Relaxed structures: ZnGeN2

A uniaxial stress strained ZnGeN2 along [100]. Positive strain is tensile. The atoms and the rest of the lattice relaxed, so that the only stress is the imposed one.

ZnGeN2 (Pna21), -2% uniaxial strain along [100], relaxed in r2SCAN:
{"group": "Pna2_1", "cell": {"a": 5.338, "b": 6.473, "c": 5.202}, "sites": [["Ge", "4a", 0.0767, 0.6248, 0.0004], ["N", "4a", 0.064, 0.6097, 0.3577], ["N", "4a", 0.0938, 0.1403, 0.3916], ["Zn", "4a", 0.082, 0.1254, 0.0003]]}

ZnGeN2 (Pna21), -2% uniaxial strain along [100], relaxed in PBEsol:
{"group": "Pna2_1", "cell": {"a": 5.337, "b": 6.458, "c": 5.202}, "sites": [["Ge", "4a", 0.0773, 0.6248, 0.0003], ["N", "4a", 0.0651, 0.611, 0.3588], ["N", "4a", 0.0926, 0.139, 0.39], ["Zn", "4a", 0.0823, 0.1255, 0.0008]]}

ZnGeN2 (Pna21), -1% uniaxial strain along [100], relaxed in r2SCAN:
{"group": "Pna2_1", "cell": {"a": 5.392, "b": 6.448, "c": 5.195}, "sites": [["Ge", "4a", 0.0767, 0.6251, 0.0002], ["N", "4a", 0.0651, 0.6099, 0.3582], ["N", "4a", 0.0959, 0.1403, 0.3919], ["Zn", "4a", 0.0828, 0.125, 0.9998]]}

ZnGeN2 (Pna21), -1% uniaxial strain along [100], relaxed in PBEsol:
{"group": "Pna2_1", "cell": {"a": 5.391, "b": 6.433, "c": 5.195}, "sites": [["Ge", "4a", 0.0773, 0.6251, 0.0002], ["N", "4a", 0.0662, 0.6112, 0.3593], ["N", "4a", 0.0947, 0.139, 0.3903], ["Zn", "4a", 0.0832, 0.1251, 0.0002]]}

ZnGeN2 (Pna21), +1% uniaxial strain along [100], relaxed in r2SCAN:
{"group": "Pna2_1", "cell": {"a": 5.501, "b": 6.403, "c": 5.18}, "sites": [["Ge", "4a", 0.0766, 0.6257, 0.9998], ["N", "4a", 0.067, 0.6102, 0.3592], ["N", "4a", 0.0998, 0.1403, 0.3924], ["Zn", "4a", 0.0846, 0.1242, 0.9986]]}

ZnGeN2 (Pna21), +1% uniaxial strain along [100], relaxed in PBEsol:
{"group": "Pna2_1", "cell": {"a": 5.5, "b": 6.387, "c": 5.179}, "sites": [["Ge", "4a", 0.0772, 0.6258, 0.9997], ["N", "4a", 0.0682, 0.6116, 0.3604], ["N", "4a", 0.0986, 0.1389, 0.3909], ["Zn", "4a", 0.0849, 0.1243, 0.9991]]}

ZnGeN2 (Pna21), +2% uniaxial strain along [100], relaxed in r2SCAN:
{"group": "Pna2_1", "cell": {"a": 5.556, "b": 6.382, "c": 5.172}, "sites": [["Ge", "4a", 0.0765, 0.6261, 0.9996], ["N", "4a", 0.0677, 0.6104, 0.3597], ["N", "4a", 0.1016, 0.1403, 0.3927], ["Zn", "4a", 0.0855, 0.1238, 0.9981]]}

ZnGeN2 (Pna21), +2% uniaxial strain along [100], relaxed in PBEsol:
{"group": "Pna2_1", "cell": {"a": 5.555, "b": 6.366, "c": 5.171}, "sites": [["Ge", "4a", 0.0771, 0.6261, 0.9995], ["N", "4a", 0.069, 0.6117, 0.3609], ["N", "4a", 0.1004, 0.1389, 0.3911], ["Zn", "4a", 0.0857, 0.1239, 0.9985]]}

ZnGeN2 (Pna21), +2% uniaxial strain along [100], other dimensions held, relaxed in r2SCAN:
{"group": "Pna2_1", "cell": {"a": 5.556, "b": 6.425, "c": 5.188}, "sites": [["Ge", "4a", 0.0763, 0.6259, 0.9996], ["N", "4a", 0.067, 0.6101, 0.3595], ["N", "4a", 0.1011, 0.1406, 0.393], ["Zn", "4a", 0.0852, 0.124, 0.998]]}

ZnGeN2 (Pna21), +2% uniaxial strain along [100], other dimensions held, relaxed in PBEsol:
{"group": "Pna2_1", "cell": {"a": 5.555, "b": 6.409, "c": 5.187}, "sites": [["Ge", "4a", 0.0769, 0.626, 0.9994], ["N", "4a", 0.0683, 0.6114, 0.3607], ["N", "4a", 0.0999, 0.1392, 0.3914], ["Zn", "4a", 0.0854, 0.1241, 0.9985]]}
